Relaxed structures: Fe12NiCo2Pt

A second Ni atom was put on Fe sites at different distances from the first, in Ni-doped Fe13Co2Pt. All runs used one cell of 16 atoms, in which the atoms and the lattice relaxed.

Fe12NiCo2Pt (Pmmm), spin-polarized, relaxed in PBEsol:
{"group": "Pmmm", "cell": {"a": 5.673, "b": 5.679, "c": 5.679}, "sites": [["Co", "1f", 0.5, 0.5, 0], ["Co", "1h", 0.5, 0.5, 0.5], ["Fe", "8A", 0.2569, 0.2556, 0.2566], ["Fe", "1b", 0.5, 0, 0], ["Fe", "1c", 0, 0, 0.5], ["Fe", "1d", 0.5, 0, 0.5], ["Fe", "1g", 0, 0.5, 0.5], ["Ni", "1e", 0, 0.5, 0], ["Pt", "1a", 0, 0, 0]]}

Fe12NiCo2Pt (Pmmm), spin-polarized, relaxed in r2SCAN:
{"group": "Pmmm", "cell": {"a": 5.744, "b": 5.752, "c": 5.771}, "sites": [["Co", "1f", 0.5, 0.5, 0], ["Co", "1h", 0.5, 0.5, 0.5], ["Fe", "8A", 0.256, 0.2571, 0.2551], ["Fe", "1c", 0, 0, 0.5], ["Fe", "1d", 0.5, 0, 0.5], ["Fe", "1e", 0, 0.5, 0], ["Fe", "1g", 0, 0.5, 0.5], ["Ni", "1b", 0.5, 0, 0], ["Pt", "1a", 0, 0, 0]]}

Fe11Ni2Co2Pt (P1), close pair, spin-polarized, relaxed in PBEsol:
16
Lattice="-0.002 -0.0017 5.6854 5.6469 -0.0025 -0.002 -0.0025 5.6717 -0.0017" pbc="T T T"
Pt 0.023 5.665 0.008
Fe 1.446 1.477 1.46
Fe 4.204 1.458 1.456
Ni 1.453 4.188 1.493
Fe 4.171 4.208 1.451
Fe 2.826 0.015 2.837
Fe 5.642 0.003 2.824
Fe 5.633 2.836 2.838
Co 2.846 2.815 2.859
Fe 1.43 1.459 4.217
Fe 1.441 4.208 4.219
Fe 4.201 4.219 4.22
Fe 4.202 1.432 4.255
Ni 2.797 0.007 5.67
Co 2.831 2.83 5.658
Fe 5.641 2.844 5.676

Fe11Ni2Co2Pt (P1), close pair, spin-polarized, relaxed in r2SCAN:
16
Lattice="-0.0005 -0.0004 5.764 5.7289 -0.0008 -0.0005 -0.0007 5.7383 -0.0004" pbc="T T T"
Fe 0.007 2.883 0.004
Fe 1.472 1.475 1.463
Fe 4.266 1.48 1.482
Ni 1.469 4.254 1.497
Fe 4.231 4.256 1.46
Fe 2.861 0.001 2.877
Fe 0.003 2.878 2.875
Co 2.871 2.858 2.891
Fe 0.001 5.735 2.864
Fe 1.456 1.475 4.285
Fe 4.253 1.466 4.312
Fe 1.477 4.269 4.306
Fe 4.261 4.26 4.284
Pt 0.005 -0.001 5.762
Ni 2.863 0.012 5.755
Co 2.867 2.859 5.753

Fe11Ni2Co2Pt (P4/mmm), middle pair, spin-polarized, relaxed in PBEsol:
{"group": "P4/mmm", "cell": {"a": 5.676, "c": 5.685}, "sites": [["Co", "1c", 0.5, 0.5, 0], ["Co", "1d", 0.5, 0.5, 0.5], ["Fe", "1b", 0, 0, 0.5], ["Fe", "2e", 0, 0.5, 0.5], ["Fe", "8r", 0.2563, 0.2563, 0.258], ["Ni", "2f", 0, 0.5, 0], ["Pt", "1a", 0, 0, 0]]}

Fe11Ni2Co2Pt (P4/mmm), middle pair, spin-polarized, relaxed in r2SCAN:
{"group": "P4/mmm", "cell": {"a": 5.737, "c": 5.801}, "sites": [["Co", "1c", 0.5, 0.5, 0], ["Co", "1d", 0.5, 0.5, 0.5], ["Fe", "1b", 0, 0, 0.5], ["Fe", "2e", 0, 0.5, 0.5], ["Fe", "8r", 0.2561, 0.2561, 0.2564], ["Ni", "2f", 0, 0.5, 0], ["Pt", "1a", 0, 0, 0]]}

Fe11Ni2Co2Pt (Pmmm), far pair, spin-polarized, relaxed in PBEsol:
{"group": "Pmmm", "cell": {"a": 5.633, "b": 5.644, "c": 5.759}, "sites": [["Co", "1d", 0.5, 0, 0.5], ["Co", "1h", 0.5, 0.5, 0.5], ["Fe", "8A", 0.2562, 0.256, 0.2569], ["Fe", "1b", 0.5, 0, 0], ["Fe", "1e", 0, 0.5, 0], ["Fe", "1g", 0, 0.5, 0.5], ["Ni", "1c", 0, 0, 0.5], ["Ni", "1f", 0.5, 0.5, 0], ["Pt", "1a", 0, 0, 0]]}

Fe11Ni2Co2Pt (Pmmm), far pair, spin-polarized, relaxed in r2SCAN:
{"group": "Pmmm", "cell": {"a": 5.751, "b": 5.756, "c": 5.762}, "sites": [["Co", "1d", 0.5, 0, 0.5], ["Co", "1h", 0.5, 0.5, 0.5], ["Fe", "8A", 0.2559, 0.2548, 0.2562], ["Fe", "1b", 0.5, 0, 0], ["Fe", "1e", 0, 0.5, 0], ["Fe", "1g", 0, 0.5, 0.5], ["Ni", "1c", 0, 0, 0.5], ["Ni", "1f", 0.5, 0.5, 0], ["Pt", "1a", 0, 0, 0]]}

Fe13Co2Pt (P4/mmm), spin-polarized, relaxed in PBEsol:
{"group": "P4/mmm", "cell": {"a": 5.676, "c": 5.666}, "sites": [["Co", "1c", 0.5, 0.5, 0], ["Co", "1d", 0.5, 0.5, 0.5], ["Fe", "1b", 0, 0, 0.5], ["Fe", "2e", 0, 0.5, 0.5], ["Fe", "2f", 0, 0.5, 0], ["Fe", "8r", 0.2563, 0.2563, 0.2554], ["Pt", "1a", 0, 0, 0]]}
